Relaxed structures: Mg2La2Sb2N

In Mg2La2Sb2N, every N atom was replaced by C, O, P or As. Each began in the structure of Mg2La2Sb2N, and the atoms and the lattice relaxed within its symmetry.

Mg2La2Sb2N (I4/mmm), relaxed in PBEsol (our DFT code):
{"group": "I4/mmm", "cell": {"a": 4.532, "c": 15.948}, "sites": [["La", "4e", 0, 0, 0.1533], ["Mg", "4c", 0, 0.5, 0], ["N", "2a", 0, 0, 0], ["Sb", "4e", 0, 0, 0.3678]]}

Mg2La2Sb2N (I4/mmm), relaxed in LDA (VASP):
{"group": "I4/mmm", "cell": {"a": 4.495, "c": 15.834}, "sites": [["La", "4e", 0, 0, 0.1535], ["Mg", "4c", 0, 0.5, 0], ["N", "2a", 0, 0, 0], ["Sb", "4e", 0, 0, 0.3679]]}

Mg2La2Sb2N (I4/mmm), relaxed in r2SCAN+D3(BJ)-ATM (our DFT code):
{"group": "I4/mmm", "cell": {"a": 4.555, "c": 16.062}, "sites": [["La", "4e", 0, 0, 0.1533], ["Mg", "4c", 0, 0.5, 0], ["N", "2a", 0, 0, 0], ["Sb", "4e", 0, 0, 0.3686]]}

Mg2La2Sb2N (I4/mmm), relaxed in HSE06 (our DFT code):
{"group": "I4/mmm", "cell": {"a": 4.561, "c": 16.098}, "sites": [["La", "4e", 0, 0, 0.1524], ["Mg", "4c", 0, 0.5, 0], ["N", "2a", 0, 0, 0], ["Sb", "4e", 0, 0, 0.3682]]}

Mg2La2Sb2C (I4/mmm), relaxed in PBEsol (our DFT code):
{"group": "I4/mmm", "cell": {"a": 4.575, "c": 16.258}, "sites": [["C", "2a", 0, 0, 0], ["La", "4e", 0, 0, 0.153], ["Mg", "4c", 0, 0.5, 0], ["Sb", "4e", 0, 0, 0.364]]}

Mg2La2Sb2C (I4/mmm), relaxed in LDA (VASP):
{"group": "I4/mmm", "cell": {"a": 4.538, "c": 16.137}, "sites": [["C", "2a", 0, 0, 0], ["La", "4e", 0, 0, 0.1533], ["Mg", "4c", 0, 0.5, 0], ["Sb", "4e", 0, 0, 0.3641]]}

Mg2La2Sb2C (I4/mmm), relaxed in r2SCAN+D3(BJ)-ATM (our DFT code):
{"group": "I4/mmm", "cell": {"a": 4.602, "c": 16.431}, "sites": [["C", "2a", 0, 0, 0], ["La", "4e", 0, 0, 0.1521], ["Mg", "4c", 0, 0.5, 0], ["Sb", "4e", 0, 0, 0.3643]]}

Mg2La2Sb2C (I4/mmm), relaxed in HSE06 (our DFT code):
{"group": "I4/mmm", "cell": {"a": 4.608, "c": 16.529}, "sites": [["C", "2a", 0, 0, 0], ["La", "4e", 0, 0, 0.151], ["Mg", "4c", 0, 0.5, 0], ["Sb", "4e", 0, 0, 0.3638]]}

Mg2La2Sb2O (I4/mmm), relaxed in PBEsol (our DFT code):
{"group": "I4/mmm", "cell": {"a": 4.469, "c": 16.004}, "sites": [["La", "4e", 0, 0, 0.1636], ["Mg", "4c", 0, 0.5, 0], ["O", "2a", 0, 0, 0], ["Sb", "4e", 0, 0, 0.3706]]}

Mg2La2Sb2O (I4/mmm), relaxed in LDA (VASP):
{"group": "I4/mmm", "cell": {"a": 4.435, "c": 15.866}, "sites": [["La", "4e", 0, 0, 0.1633], ["Mg", "4c", 0, 0.5, 0], ["O", "2a", 0, 0, 0], ["Sb", "4e", 0, 0, 0.3708]]}

Mg2La2Sb2O (I4/mmm), relaxed in r2SCAN+D3(BJ)-ATM (our DFT code):
{"group": "I4/mmm", "cell": {"a": 4.478, "c": 16.168}, "sites": [["La", "4e", 0, 0, 0.1651], ["Mg", "4c", 0, 0.5, 0], ["O", "2a", 0, 0, 0], ["Sb", "4e", 0, 0, 0.3725]]}

Mg2La2Sb2O (I4/mmm), relaxed in HSE06 (our DFT code):
{"group": "I4/mmm", "cell": {"a": 4.484, "c": 16.194}, "sites": [["La", "4e", 0, 0, 0.1648], ["Mg", "4c", 0, 0.5, 0], ["O", "2a", 0, 0, 0], ["Sb", "4e", 0, 0, 0.372]]}

Mg2La2Sb2P (I4/mmm), unstable to distortion according to a learned potential, relaxed in PBEsol (our DFT code):
{"group": "I4/mmm", "cell": {"a": 4.748, "c": 16.817}, "sites": [["La", "4e", 0, 0, 0.1681], ["Mg", "4c", 0, 0.5, 0], ["P", "2a", 0, 0, 0], ["Sb", "4e", 0, 0, 0.3638]]}

Mg2La2Sb2P (I4/mmm), unstable to distortion according to a learned potential, relaxed in LDA (VASP):
{"group": "I4/mmm", "cell": {"a": 4.711, "c": 16.712}, "sites": [["La", "4e", 0, 0, 0.1682], ["Mg", "4c", 0, 0.5, 0], ["P", "2a", 0, 0, 0], ["Sb", "4e", 0, 0, 0.3638]]}

Mg2La2Sb2P (I4/mmm), unstable to distortion according to a learned potential, relaxed in r2SCAN+D3(BJ)-ATM (our DFT code):
{"group": "I4/mmm", "cell": {"a": 4.766, "c": 16.995}, "sites": [["La", "4e", 0, 0, 0.1681], ["Mg", "4c", 0, 0.5, 0], ["P", "2a", 0, 0, 0], ["Sb", "4e", 0, 0, 0.3636]]}

Mg2La2Sb2P (I4/mmm), unstable to distortion according to a learned potential, relaxed in HSE06 (our DFT code):
{"group": "I4/mmm", "cell": {"a": 4.772, "c": 17.053}, "sites": [["La", "4e", 0, 0, 0.168], ["Mg", "4c", 0, 0.5, 0], ["P", "2a", 0, 0, 0], ["Sb", "4e", 0, 0, 0.3632]]}

Mg2La2Sb2As (I4/mmm), unstable to distortion according to a learned potential, relaxed in PBEsol (our DFT code):
{"group": "I4/mmm", "cell": {"a": 4.808, "c": 16.999}, "sites": [["As", "2a", 0, 0, 0], ["La", "4e", 0, 0, 0.1708], ["Mg", "4c", 0, 0.5, 0], ["Sb", "4e", 0, 0, 0.363]]}

Mg2La2Sb2As (I4/mmm), unstable to distortion according to a learned potential, relaxed in LDA (VASP):
{"group": "I4/mmm", "cell": {"a": 4.769, "c": 16.897}, "sites": [["As", "2a", 0, 0, 0], ["La", "4e", 0, 0, 0.1709], ["Mg", "4c", 0, 0.5, 0], ["Sb", "4e", 0, 0, 0.363]]}

Mg2La2Sb2As (I4/mmm), unstable to distortion according to a learned potential, relaxed in r2SCAN+D3(BJ)-ATM (our DFT code):
{"group": "I4/mmm", "cell": {"a": 4.822, "c": 17.181}, "sites": [["As", "2a", 0, 0, 0], ["La", "4e", 0, 0, 0.1707], ["Mg", "4c", 0, 0.5, 0], ["Sb", "4e", 0, 0, 0.3626]]}

Mg2La2Sb2As (I4/mmm), unstable to distortion according to a learned potential, relaxed in HSE06 (our DFT code):
{"group": "I4/mmm", "cell": {"a": 4.833, "c": 17.238}, "sites": [["As", "2a", 0, 0, 0], ["La", "4e", 0, 0, 0.1707], ["Mg", "4c", 0, 0.5, 0], ["Sb", "4e", 0, 0, 0.3623]]}
